PtZnGa (P-62m)

This crystal was modelled from IrZnGa (P-62m) by replacing Ir by Pt.

Our DFT code relaxed the cell in r2SCAN, with our DFT code's soft PAW datasets, plane waves to 500 eV, Gaussian smearing of 0.1 eV. A copy was also relaxed with PBEsol (our DFT code).

Computing times, on virtual CPUs of a shared AMD EPYC server
Method | k-points | One run
r2SCAN (our DFT code) | 6×6×12 | 98 s on 1 CPU
PBEsol (our DFT code) | 6×6×12 | 68 s on 1 CPU
LAK (VASP) | 6×6×12 | not given
HSE06 (our DFT code) | 6×6×11 | 2.2 min on 8 CPUs
One run is the wall time to compute the 9-atom cell from scratch, at fixed geometry with those k-points, plus any analysis of its bands, orbitals and charges, which differs between methods.

The resistivity is only the part that phonons cause in a perfect, ordered crystal, by the Boltzmann equation with harmonic phonons and no thermal expansion. In tests, half of 74 compounds measured 1.1 to 2 times r2SCAN's value, or 1.2 to 2.1 times PBEsol's, in part from their defects. A quarter measured more, carbides often several times as much, and a few about a third less than was computed. Spin-orbit coupling is left out, and can matter with Pt: in tests with Ta, W, Re, Ir and Pt, leaving it out put the resistivity 4 to 36% low. The mean over directions is the inverse of the mean conductivity, and is near a polycrystal's value.

The crystal is hexagonal (P-62m). Its primitive cell in POSCAR format:
PtZnGa
1.0
7.0156 0 0
-3.5078 6.0757 0
0 0 3.2334
Zn Ga Pt
3 3 3
Direct
0.3838 0 0
0.6162 0.6162 0
0 0.3838 0
0.7184 0 0.5
0.2816 0.2816 0.5
0 0.7184 0.5
0 0 0
0.3333 0.6667 0.5
0.6667 0.3333 0.5

At 0 K, r2SCAN finds an imaginary vibration in a supercell of 144 atoms, which may only come from too few k-points, though PBEsol finds no imaginary vibration in a supercell of 144 atoms.

Formation energy (eV/atom): r2SCAN gives −0.505, PBEsol gives −0.479
Volume per atom (Å³): r2SCAN gives 15.31, PBEsol gives 15.03
Resistivity from phonons at 300 K (mean over directions), in μΩ cm: PBEsol gives 18.0
Bulk modulus (GPa): PBEsol gives 134

It has no band gap in r2SCAN. It has none in HSE06 either.